Relaxed structures: PtPd5Ag4

In PtPd5Ag4, one Pd atom in 20 (site 1 of 3) was replaced by Li, Ni or Au. All runs used one cell of 40 atoms, in which the atoms and the lattice relaxed.

PtPd5Ag4 (P4/mmm), relaxed in r2SCAN:
{"group": "P4/mmm", "cell": {"a": 2.792, "c": 20.255}, "sites": [["Ag", "2h", 0.5, 0.5, 0.1007], ["Ag", "2h", 0.5, 0.5, 0.302], ["Pd", "1a", 0, 0, 0], ["Pd", "2g", 0, 0, 0.2014], ["Pd", "2g", 0, 0, 0.4034], ["Pt", "1d", 0.5, 0.5, 0.5]]}

PtPd5Ag4 (P4/mmm), relaxed in PBEsol:
{"group": "P4/mmm", "cell": {"a": 2.768, "c": 20.04}, "sites": [["Ag", "2h", 0.5, 0.5, 0.1006], ["Ag", "2h", 0.5, 0.5, 0.3017], ["Pd", "1a", 0, 0, 0], ["Pd", "2g", 0, 0, 0.2012], ["Pd", "2g", 0, 0, 0.4032], ["Pt", "1d", 0.5, 0.5, 0.5]]}

Li substituting for Pd (site 1 of 3) in PtPd5Ag4 (P4/mmm), 1 in 20, relaxed in r2SCAN:
{"group": "I4/mmm", "cell": {"a": 5.587, "c": 40.386}, "sites": [["Ag", "16m", 0.2497, 0.2497, 0.1507], ["Ag", "16m", 0.2498, 0.2498, 0.0499], ["Li", "2a", 0, 0, 0], ["Pd", "2b", 0, 0, 0.5], ["Pd", "4c", 0, 0.5, 0], ["Pd", "4e", 0, 0, 0.1], ["Pd", "4e", 0, 0, 0.2015], ["Pd", "4e", 0, 0, 0.2985], ["Pd", "4e", 0, 0, 0.3993], ["Pd", "8g", 0, 0.5, 0.1002], ["Pd", "8g", 0, 0.5, 0.2016], ["Pt", "8f", 0.25, 0.25, 0.25]]}

Li substituting for Pd (site 1 of 3) in PtPd5Ag4 (P4/mmm), 1 in 20, relaxed in PBEsol:
{"group": "I4/mmm", "cell": {"a": 5.54, "c": 39.944}, "sites": [["Ag", "16m", 0.2497, 0.2497, 0.1506], ["Ag", "16m", 0.2498, 0.2498, 0.0499], ["Li", "2a", 0, 0, 0], ["Pd", "2b", 0, 0, 0.5], ["Pd", "4c", 0, 0.5, 0], ["Pd", "4e", 0, 0, 0.0999], ["Pd", "4e", 0, 0, 0.2014], ["Pd", "4e", 0, 0, 0.2986], ["Pd", "4e", 0, 0, 0.3994], ["Pd", "8g", 0, 0.5, 0.1001], ["Pd", "8g", 0, 0.5, 0.2015], ["Pt", "8f", 0.25, 0.25, 0.25]]}

Ni substituting for Pd (site 1 of 3) in PtPd5Ag4 (P4/mmm), 1 in 20, spin-polarized, relaxed in r2SCAN:
{"group": "I4/mmm", "cell": {"a": 5.593, "c": 40.217}, "sites": [["Ag", "16m", 0.2482, 0.2482, 0.0495], ["Ag", "16m", 0.2499, 0.2499, 0.3494], ["Ni", "2a", 0, 0, 0], ["Pd", "2b", 0, 0, 0.5], ["Pd", "4c", 0, 0.5, 0], ["Pd", "4e", 0, 0, 0.1003], ["Pd", "4e", 0, 0, 0.2016], ["Pd", "4e", 0, 0, 0.2984], ["Pd", "4e", 0, 0, 0.4001], ["Pd", "8g", 0, 0.5, 0.1001], ["Pd", "8g", 0, 0.5, 0.2017], ["Pt", "8f", 0.25, 0.25, 0.25]]}

Ni substituting for Pd (site 1 of 3) in PtPd5Ag4 (P4/mmm), 1 in 20, spin-polarized, relaxed in PBEsol:
{"group": "I4/mmm", "cell": {"a": 5.525, "c": 40.013}, "sites": [["Ag", "16m", 0.2479, 0.2479, 0.0494], ["Ag", "16m", 0.2498, 0.2498, 0.3496], ["Ni", "2a", 0, 0, 0], ["Pd", "2b", 0, 0, 0.5], ["Pd", "4c", 0, 0.5, 0], ["Pd", "4e", 0, 0, 0.1001], ["Pd", "4e", 0, 0, 0.2013], ["Pd", "4e", 0, 0, 0.2986], ["Pd", "4e", 0, 0, 0.4003], ["Pd", "8g", 0, 0.5, 0.0999], ["Pd", "8g", 0, 0.5, 0.2014], ["Pt", "8f", 0.25, 0.25, 0.25]]}

Au substituting for Pd (site 1 of 3) in PtPd5Ag4 (P4/mmm), 1 in 20, relaxed in r2SCAN:
{"group": "I4/mmm", "cell": {"a": 5.597, "c": 40.496}, "sites": [["Ag", "16m", 0.2488, 0.2488, 0.4491], ["Ag", "16m", 0.2499, 0.2499, 0.1513], ["Au", "2a", 0, 0, 0], ["Pd", "2b", 0, 0, 0.5], ["Pd", "4c", 0, 0.5, 0], ["Pd", "4e", 0, 0, 0.101], ["Pd", "4e", 0, 0, 0.2018], ["Pd", "4e", 0, 0, 0.2982], ["Pd", "4e", 0, 0, 0.3988], ["Pd", "8g", 0, 0.5, 0.1011], ["Pd", "8g", 0, 0.5, 0.2019], ["Pt", "8f", 0.25, 0.25, 0.25]]}

Au substituting for Pd (site 1 of 3) in PtPd5Ag4 (P4/mmm), 1 in 20, relaxed in PBEsol:
{"group": "I4/mmm", "cell": {"a": 5.549, "c": 40.056}, "sites": [["Ag", "16m", 0.2489, 0.2489, 0.4492], ["Ag", "16m", 0.2499, 0.2499, 0.1511], ["Au", "2a", 0, 0, 0], ["Pd", "2b", 0, 0, 0.5], ["Pd", "4c", 0, 0.5, 0], ["Pd", "4e", 0, 0, 0.1009], ["Pd", "4e", 0, 0, 0.2017], ["Pd", "4e", 0, 0, 0.2983], ["Pd", "4e", 0, 0, 0.3989], ["Pd", "8g", 0, 0.5, 0.101], ["Pd", "8g", 0, 0.5, 0.2018], ["Pt", "8f", 0.25, 0.25, 0.25]]}
